Relaxed structures: Sb

A uniaxial stress strained pure Sb along [11-20]. Positive strain is tensile. The atoms and the rest of the lattice relaxed, so that the only stress is the imposed one.

Sb (R-3m), -2% uniaxial strain along [11-20], relaxed in PBEsol (VASP):
{"group": "C2/m", "cell": {"a": 7.563, "b": 4.24, "c": 4.514, "beta": 124.88}, "sites": [["Sb", "4i", 0.2375, 0.5, 0.2086]]}

Sb (R-3m), -2% uniaxial strain along [11-20], relaxed in PBE (CP2K):
{"group": "C2/m", "cell": {"a": 7.665, "b": 4.304, "c": 4.706, "beta": 123.81}, "sites": [["Sb", "4i", 0.2333, 0.5, 0.197]]}

Sb (R-3m), -1% uniaxial strain along [11-20], relaxed in PBEsol (VASP):
{"group": "C2/m", "cell": {"a": 7.53, "b": 4.283, "c": 4.482, "beta": 124.51}, "sites": [["Sb", "4i", 0.2368, 0.5, "5/24"]]}

Sb (R-3m), -1% uniaxial strain along [11-20], relaxed in PBE (CP2K):
{"group": "C2/m", "cell": {"a": 7.634, "b": 4.348, "c": 4.67, "beta": 123.43}, "sites": [["Sb", "4i", 0.2326, 0.5, 0.197]]}

Sb (R-3m), +1% uniaxial strain along [11-20], relaxed in PBEsol (VASP):
{"group": "C2/m", "cell": {"a": 7.464, "b": 4.37, "c": 4.421, "beta": 123.84}, "sites": [["Sb", "4i", 0.2357, 0.5, 0.2081]]}

Sb (R-3m), +1% uniaxial strain along [11-20], relaxed in PBE (CP2K):
{"group": "C2/m", "cell": {"a": 7.58, "b": 4.435, "c": 4.606, "beta": 122.86}, "sites": [["Sb", "4i", 0.2321, 0.5, 0.1971]]}

Sb (R-3m), +2% uniaxial strain along [11-20], relaxed in PBEsol (VASP):
{"group": "C2/m", "cell": {"a": 7.442, "b": 4.413, "c": 4.391, "beta": 123.59}, "sites": [["Sb", "4i", 0.2352, 0.5, 0.2081]]}

Sb (R-3m), +2% uniaxial strain along [11-20], relaxed in PBE (GPAW):
{"group": "C2/m", "cell": {"a": 7.518, "b": 4.458, "c": 4.523, "beta": 122.82}, "sites": [["Sb", "4i", 0.2323, 0.5, 0.1985]]}

Sb (R-3m), +2% uniaxial strain along [11-20], relaxed in r2SCAN (VASP):
{"group": "C2/m", "cell": {"a": 7.475, "b": 4.432, "c": 4.53, "beta": 122.52}, "sites": [["Sb", "4i", 0.2314, 0.5, 0.196]]}

Sb (R-3m), +2% uniaxial strain along [11-20], other dimensions held, relaxed in PBEsol (VASP):
{"group": "C2/m", "cell": {"a": 7.494, "b": 4.413, "c": 4.451, "beta": 124.14}, "sites": [["Sb", "4i", 0.236, 0.5, 0.2059]]}

Sb (R-3m), +2% uniaxial strain along [11-20], other dimensions held, relaxed in PBE (CP2K):
{"group": "C2/m", "cell": {"a": 7.606, "b": 4.479, "c": 4.638, "beta": 123.14}, "sites": [["Sb", "4i", 0.2325, 0.5, 0.1951]]}
